Computed properties of Sr2PdZnSi6 (Cm)

The starting structure is that of SrAuSi3 (I4mm), with Au replaced by equal parts of Pd and Zn in one ordered arrangement.

We optimised the atoms and lattice with plane-wave PBE in GPAW, keeping the symmetry. For comparison we relaxed it with the machine-learned potential PET-OMat-S.

Computing times, on virtual CPUs of a shared server
Method | k-points | One run
PBE (GPAW) | 7×7×4 | 97 s on 6 CPUs
PET-OMat-S | n/a | under 1 s on 1 CPU
One run is the wall time to compute the 10-atom cell from scratch, at fixed geometry with those k-points, plus any analysis of its bands, orbitals and charges, which differs between methods.

The density of states is a broadened average over interpolated bands, and can be 20% or more from the value at the Fermi level itself.

Property | PBE | PET-OMat-S
Formation energy (eV/atom) | −0.358 | −0.345
Volume per atom (Å³) | 19.20 | 19.23
Bulk modulus (GPa) | n/a | 73
Density of states at E_F (states/eV per atom) | 0.24 | n/a

It has no band gap in PBE. With 10×10×5 k-points in place of 7×7×4, PBE gives a density of states at E_F of 0.28 states/eV per atom.

At 0 K, PET-OMat-S finds no imaginary vibration in a supercell of 80 atoms.

The crystal is monoclinic (Cm). Its primitive cell in POSCAR format:
Sr2PdZnSi6
1.0
5.433 -2.2059 0.0508
5.433 2.2059 0.0508
-3.5408 0 7.9758
Si Zn Sr Pd
6 1 2 1
Direct
0.6134 0.6134 0.8073
0.2428 0.2428 0.8686
0.7495 0.7495 0.6286
0.6246 0.6246 0.3102
0.2465 0.2465 0.3785
0.7434 0.7434 0.1152
0.3715 0.3715 0.1854
0.0023 0.0023 0.5017
0.9984 0.9984 0.999
0.3625 0.3625 0.683